Relaxed structures: GaAs

A uniaxial stress strained GaAs along [11-20]. Positive strain is tensile. The atoms and the rest of the lattice relaxed, so that the only stress is the imposed one.

GaAs (P63mc), relaxed in LDA (GPAW):
{"group": "P6_3mc", "cell": {"a": 3.969, "c": 6.544}, "sites": [["As", "2b", "1/3", "2/3", 0.3739], ["Ga", "2b", "1/3", "2/3", 0.0001]]}

GaAs (P63mc), relaxed in rev-vdW-DF2 (Quantum ESPRESSO):
{"group": "P6_3mc", "cell": {"a": 4.009, "c": 6.619}, "sites": [["As", "2b", "1/3", "2/3", 0.3739], ["Ga", "2b", "1/3", "2/3", 0.0001]]}

GaAs (P63mc), relaxed in r2SCAN (GPAW):
{"group": "P6_3mc", "cell": {"a": 4.003, "c": 6.601}, "sites": [["As", "2b", "1/3", "2/3", 0.3739], ["Ga", "2b", "1/3", "2/3", 0.0001]]}

GaAs (P63mc), relaxed in revPBE (SIESTA):
{"group": "P6_3mc", "cell": {"a": 4.121, "c": 6.78}, "sites": [["As", "2b", "1/3", "2/3", 0.3742], ["Ga", "2b", "1/3", "2/3", 0.9998]]}

GaAs (P63mc), -0.75% uniaxial strain along [11-20], relaxed in LDA (GPAW):
{"group": "Cmc2_1", "cell": {"a": 3.939, "b": 6.891, "c": 6.551}, "sites": [["As", "4a", 0, 0.3343, 0.1263], ["Ga", "4a", 0, 0.3335, 0.4997]]}

GaAs (P63mc), -0.75% uniaxial strain along [11-20], relaxed in r2SCAN (GPAW):
{"group": "Cmc2_1", "cell": {"a": 3.973, "b": 6.949, "c": 6.607}, "sites": [["As", "4a", 0, 0.3345, 0.1263], ["Ga", "4a", 0, 0.3331, 0.4997]]}

GaAs (P63mc), -0.75% uniaxial strain along [11-20], relaxed in revPBE (SIESTA):
{"group": "Cmc2_1", "cell": {"a": 4.09, "b": 7.155, "c": 6.786}, "sites": [["As", "4a", 0, 0.3341, 0.126], ["Ga", "4a", 0, 0.3336, 0.5]]}

GaAs (P63mc), -1.5% uniaxial strain along [11-20], relaxed in LDA (GPAW):
{"group": "Cmc2_1", "cell": {"a": 3.909, "b": 6.907, "c": 6.557}, "sites": [["As", "4a", 0, 0.3359, 0.1266], ["Ga", "4a", 0, 0.3329, 0.4994]]}

GaAs (P63mc), -1.5% uniaxial strain along [11-20], relaxed in r2SCAN (GPAW):
{"group": "Cmc2_1", "cell": {"a": 3.943, "b": 6.964, "c": 6.613}, "sites": [["As", "4a", 0, 0.3357, 0.1265], ["Ga", "4a", 0, 0.333, 0.4995]]}

GaAs (P63mc), -1.5% uniaxial strain along [11-20], relaxed in revPBE (SIESTA):
{"group": "Cmc2_1", "cell": {"a": 4.06, "b": 7.17, "c": 6.793}, "sites": [["As", "4a", 0, 0.3354, 0.1263], ["Ga", "4a", 0, 0.3333, 0.4997]]}

GaAs (P63mc), -2.25% uniaxial strain along [11-20], relaxed in LDA (GPAW):
{"group": "Cmc2_1", "cell": {"a": 3.879, "b": 6.924, "c": 6.564}, "sites": [["As", "4a", 0, 0.3372, 0.1269], ["Ga", "4a", 0, 0.3328, 0.4991]]}

GaAs (P63mc), -2.25% uniaxial strain along [11-20], relaxed in rev-vdW-DF2 (Quantum ESPRESSO):
{"group": "Cmc2_1", "cell": {"a": 3.919, "b": 6.991, "c": 6.636}, "sites": [["As", "4a", 0, 0.3368, 0.1269], ["Ga", "4a", 0, 0.3329, 0.4991]]}

GaAs (P63mc), -2.25% uniaxial strain along [11-20], relaxed in r2SCAN (GPAW):
{"group": "Cmc2_1", "cell": {"a": 3.913, "b": 6.98, "c": 6.62}, "sites": [["As", "4a", 0, 0.3369, 0.1268], ["Ga", "4a", 0, 0.3329, 0.4992]]}

GaAs (P63mc), -2.25% uniaxial strain along [11-20], relaxed in revPBE (SIESTA):
{"group": "Cmc2_1", "cell": {"a": 4.029, "b": 7.185, "c": 6.8}, "sites": [["As", "4a", 0, 0.3364, 0.1265], ["Ga", "4a", 0, 0.3332, 0.4995]]}

GaAs (P63mc), -2.25% uniaxial strain along [11-20], other dimensions held, relaxed in LDA (GPAW):
{"group": "Cmc2_1", "cell": {"a": 3.879, "b": 6.874, "c": 6.544}, "sites": [["As", "4a", 0, 0.336, 0.127], ["Ga", "4a", 0, 0.3333, 0.499]]}

GaAs (P63mc), -2.25% uniaxial strain along [11-20], other dimensions held, relaxed in r2SCAN (GPAW):
{"group": "Cmc2_1", "cell": {"a": 3.913, "b": 6.933, "c": 6.601}, "sites": [["As", "4a", 0, 0.3361, 0.1269], ["Ga", "4a", 0, 0.333, 0.4991]]}

GaAs (P63mc), -2.25% uniaxial strain along [11-20], other dimensions held, relaxed in revPBE (SIESTA):
{"group": "Cmc2_1", "cell": {"a": 4.029, "b": 7.138, "c": 6.78}, "sites": [["As", "4a", 0, 0.3357, 0.1265], ["Ga", "4a", 0, 0.3332, 0.4995]]}
